Relaxed structures: VPd3

In VPd3, one V atom in 8 was replaced by Ti, Nb or Mo. All runs used one cell of 32 atoms, in which the atoms and the lattice relaxed.

Ti substituting for V in VPd3 (Pm-3m), 1 in 8, spin-polarized, relaxed in PBEsol:
{"group": "Pm-3m", "cell": {"a": 7.685}, "sites": [["Pd", "12i", 0, 0.2506, 0.2506], ["Pd", "12j", 0.2499, 0.2499, 0.5], ["Ti", "1a", 0, 0, 0], ["V", "1b", 0.5, 0.5, 0.5], ["V", "3c", 0, 0.5, 0.5], ["V", "3d", 0, 0, 0.5]]}

Ti substituting for V in VPd3 (Pm-3m), 1 in 8, spin-polarized, relaxed in r2SCAN:
{"group": "Pm-3m", "cell": {"a": 7.758}, "sites": [["Pd", "12i", 0, 0.2501, 0.2501], ["Pd", "12j", 0.2491, 0.2491, 0.5], ["Ti", "1a", 0, 0, 0], ["V", "1b", 0.5, 0.5, 0.5], ["V", "3c", 0, 0.5, 0.5], ["V", "3d", 0, 0, 0.5]]}

Nb substituting for V in VPd3 (Pm-3m), 1 in 8, spin-polarized, relaxed in PBEsol:
{"group": "Pm-3m", "cell": {"a": 7.699}, "sites": [["Nb", "1a", 0, 0, 0], ["Pd", "12i", 0, 0.2508, 0.2508], ["Pd", "12j", 0.2501, 0.2501, 0.5], ["V", "1b", 0.5, 0.5, 0.5], ["V", "3c", 0, 0.5, 0.5], ["V", "3d", 0, 0, 0.5]]}

Nb substituting for V in VPd3 (Pm-3m), 1 in 8, spin-polarized, relaxed in r2SCAN:
{"group": "Pm-3m", "cell": {"a": 7.776}, "sites": [["Nb", "1a", 0, 0, 0], ["Pd", "12i", 0, 0.2498, 0.2498], ["Pd", "12j", 0.2495, 0.2495, 0.5], ["V", "1b", 0.5, 0.5, 0.5], ["V", "3c", 0, 0.5, 0.5], ["V", "3d", 0, 0, 0.5]]}

Mo substituting for V in VPd3 (Pm-3m), 1 in 8, spin-polarized, relaxed in PBEsol:
{"group": "Pm-3m", "cell": {"a": 7.691}, "sites": [["Mo", "1a", 0, 0, 0], ["Pd", "12i", 0, 0.25, 0.25], ["Pd", "12j", 0.2502, 0.2502, 0.5], ["V", "1b", 0.5, 0.5, 0.5], ["V", "3c", 0, 0.5, 0.5], ["V", "3d", 0, 0, 0.5]]}

Mo substituting for V in VPd3 (Pm-3m), 1 in 8, spin-polarized, relaxed in r2SCAN:
{"group": "Pm-3m", "cell": {"a": 7.77}, "sites": [["Mo", "1a", 0, 0, 0], ["Pd", "12i", 0, 0.2488, 0.2488], ["Pd", "12j", 0.2512, 0.2512, 0.5], ["V", "1b", 0.5, 0.5, 0.5], ["V", "3c", 0, 0.5, 0.5], ["V", "3d", 0, 0, 0.5]]}
